Relaxed structures: SrRh2B2

In SrRh2B2, one Sr atom in 8 was replaced by Ba or Ta. All runs used one cell of 40 atoms, in which the atoms and the lattice relaxed.

SrRh2B2 (Fddd), relaxed in r2SCAN+SOC:
{"group": "Fddd", "origin": 2, "cell": {"a": 6.036, "b": 9.396, "c": 10.636}, "sites": [["B", "16f", 0.125, 0.2968, 0.125], ["Rh", "16g", 0.125, 0.125, 0.2557], ["Sr", "8b", 0.125, 0.125, 0.625]]}

Ba substituting for Sr in SrRh2B2 (Fddd), 1 in 8, relaxed in r2SCAN:
{"group": "I222", "cell": {"a": 9.413, "b": 10.662, "c": 12.112}, "sites": [["B", "4e", 0.1713, 0.5, 0.5], ["B", "4f", 0.1686, 0.5, 0], ["B", "8k", 0.0781, 0.2497, 0.1244], ["B", "8k", 0.079, 0.2519, 0.6271], ["B", "8k", 0.1718, 0.0001, 0.2489], ["Ba", "2c", 0, 0, 0.5], ["Rh", "4g", 0, 0.3689, 0], ["Rh", "4h", 0, 0.3693, 0.5], ["Rh", "8k", 0.0007, 0.1312, 0.7517], ["Rh", "8k", 0.2486, 0.38, 0.126], ["Rh", "8k", 0.25, 0.1189, 0.1246], ["Sr", "2a", 0, 0, 0], ["Sr", "4j", 0, 0.5, 0.2495], ["Sr", "8k", 0.2494, 0.25, 0.3749]]}

Ba substituting for Sr in SrRh2B2 (Fddd), 1 in 8, relaxed in PBEsol:
{"group": "I222", "cell": {"a": 9.341, "b": 10.608, "c": 12.03}, "sites": [["B", "4e", 0.1723, 0.5, 0.5], ["B", "4f", 0.17, 0.5, 0], ["B", "8k", 0.0772, 0.2497, 0.1244], ["B", "8k", 0.0778, 0.2517, 0.6269], ["B", "8k", 0.1727, 0.0002, 0.2491], ["Ba", "2c", 0, 0, 0.5], ["Rh", "4g", 0, 0.3693, 0], ["Rh", "4h", 0, 0.3697, 0.5], ["Rh", "8k", 0.0007, 0.1307, 0.7516], ["Rh", "8k", 0.2488, 0.3797, 0.1258], ["Rh", "8k", 0.25, 0.1194, 0.1247], ["Sr", "2a", 0, 0, 0], ["Sr", "4j", 0, 0.5, 0.2495], ["Sr", "8k", 0.2494, 0.25, 0.3749]]}

Ba substituting for Sr in SrRh2B2 (Fddd), 1 in 8, relaxed in r2SCAN+SOC:
{"group": "I222", "cell": {"a": 9.412, "b": 10.658, "c": 12.117}, "sites": [["B", "4e", 0.1714, 0.5, 0.5], ["B", "4f", 0.1687, 0.5, 0], ["B", "8k", 0.0781, 0.2497, 0.1245], ["B", "8k", 0.079, 0.2519, 0.6271], ["B", "8k", 0.1719, 0.0001, 0.2489], ["Ba", "2c", 0, 0, 0.5], ["Rh", "4g", 0, 0.3689, 0], ["Rh", "4h", 0, 0.3693, 0.5], ["Rh", "8k", 0.0007, 0.1312, 0.7516], ["Rh", "8k", 0.2486, 0.38, 0.126], ["Rh", "8k", 0.25, 0.1189, 0.1246], ["Sr", "2a", 0, 0, 0], ["Sr", "4j", 0, 0.5, 0.2495], ["Sr", "8k", 0.2494, 0.2501, 0.3749]]}

Ba substituting for Sr in SrRh2B2 (Fddd), 1 in 8, relaxed in HSE06:
{"group": "I222", "cell": {"a": 9.384, "b": 10.676, "c": 11.99}, "sites": [["B", "4e", 0.1699, 0.5, 0.5], ["B", "4f", 0.1676, 0.5, 0], ["B", "8k", 0.0796, 0.2498, 0.1244], ["B", "8k", 0.0803, 0.2516, 0.6268], ["B", "8k", 0.1705, 0.0002, 0.2487], ["Ba", "2c", 0, 0, 0.5], ["Rh", "4g", 0, 0.3694, 0], ["Rh", "4h", 0, 0.3696, 0.5], ["Rh", "8k", 0.0008, 0.1308, 0.7518], ["Rh", "8k", 0.2487, 0.3798, 0.126], ["Rh", "8k", 0.25, 0.3806, 0.6246], ["Sr", "2a", 0, 0, 0], ["Sr", "4j", 0, 0.5, 0.2496], ["Sr", "8k", 0.2494, 0.2499, 0.3749]]}

Ta substituting for Sr in SrRh2B2 (Fddd), 1 in 8, relaxed in r2SCAN:
{"group": "I222", "cell": {"a": 9.304, "b": 10.443, "c": 12.182}, "sites": [["B", "4e", 0.1743, 0.5, 0.5], ["B", "4f", 0.1822, 0.5, 0], ["B", "8k", 0.0689, 0.2422, 0.6177], ["B", "8k", 0.0793, 0.2518, 0.1262], ["B", "8k", 0.1735, 0.0016, 0.7522], ["Rh", "4g", 0, 0.3701, 0], ["Rh", "4h", 0, 0.3685, 0.5], ["Rh", "8k", 0.0045, 0.1314, 0.2527], ["Rh", "8k", 0.24, 0.1143, 0.621], ["Rh", "8k", 0.2478, 0.3791, 0.6251], ["Sr", "2a", 0, 0, 0], ["Sr", "4j", 0, 0.5, 0.2501], ["Sr", "8k", 0.2475, 0.2492, 0.8748], ["Ta", "2c", 0, 0, 0.5]]}

Ta substituting for Sr in SrRh2B2 (Fddd), 1 in 8, relaxed in PBEsol:
{"group": "I222", "cell": {"a": 9.234, "b": 10.415, "c": 12.076}, "sites": [["B", "4e", 0.1756, 0.5, 0.5], ["B", "4f", 0.183, 0.5, 0], ["B", "8k", 0.0685, 0.2421, 0.6172], ["B", "8k", 0.0781, 0.2519, 0.1265], ["B", "8k", 0.1745, 0.0019, 0.7523], ["Rh", "4g", 0, 0.3706, 0], ["Rh", "4h", 0, 0.3696, 0.5], ["Rh", "8k", 0.0044, 0.1307, 0.2531], ["Rh", "8k", 0.241, 0.1154, 0.6213], ["Rh", "8k", 0.2479, 0.3786, 0.6252], ["Sr", "2a", 0, 0, 0], ["Sr", "4j", 0, 0.5, 0.2503], ["Sr", "8k", 0.2478, 0.2494, 0.8751], ["Ta", "2c", 0, 0, 0.5]]}

Ta substituting for Sr in SrRh2B2 (Fddd), 1 in 8, relaxed in r2SCAN+SOC:
{"group": "I222", "cell": {"a": 9.306, "b": 10.452, "c": 12.168}, "sites": [["B", "4e", 0.1742, 0.5, 0.5], ["B", "4f", 0.1819, 0.5, 0], ["B", "8k", 0.0691, 0.2426, 0.6179], ["B", "8k", 0.0794, 0.2517, 0.1262], ["B", "8k", 0.1735, 0.0016, 0.752], ["Rh", "4g", 0, 0.3701, 0], ["Rh", "4h", 0, 0.3687, 0.5], ["Rh", "8k", 0.0045, 0.1312, 0.2528], ["Rh", "8k", 0.2401, 0.1145, 0.6209], ["Rh", "8k", 0.2479, 0.3791, 0.6251], ["Sr", "2a", 0, 0, 0], ["Sr", "4j", 0, 0.5, 0.2501], ["Sr", "8k", 0.2476, 0.2492, 0.8748], ["Ta", "2c", 0, 0, 0.5]]}

Ta substituting for Sr in SrRh2B2 (Fddd), 1 in 8, relaxed in HSE06:
{"group": "I222", "cell": {"a": 9.278, "b": 10.471, "c": 12.03}, "sites": [["B", "4e", 0.1735, 0.5, 0.5], ["B", "4f", 0.181, 0.5, 0], ["B", "8k", 0.0707, 0.2435, 0.6181], ["B", "8k", 0.0801, 0.2511, 0.1261], ["B", "8k", 0.1716, 0.0016, 0.7506], ["Rh", "4g", 0, 0.3705, 0], ["Rh", "4h", 0, 0.3692, 0.5], ["Rh", "8k", 0.0044, 0.1311, 0.2536], ["Rh", "8k", 0.2407, 0.116, 0.6204], ["Rh", "8k", 0.2481, 0.3795, 0.6257], ["Sr", "2a", 0, 0, 0], ["Sr", "4j", 0, 0.5, 0.2495], ["Sr", "8k", 0.2473, 0.2485, 0.8748], ["Ta", "2c", 0, 0, 0.5]]}
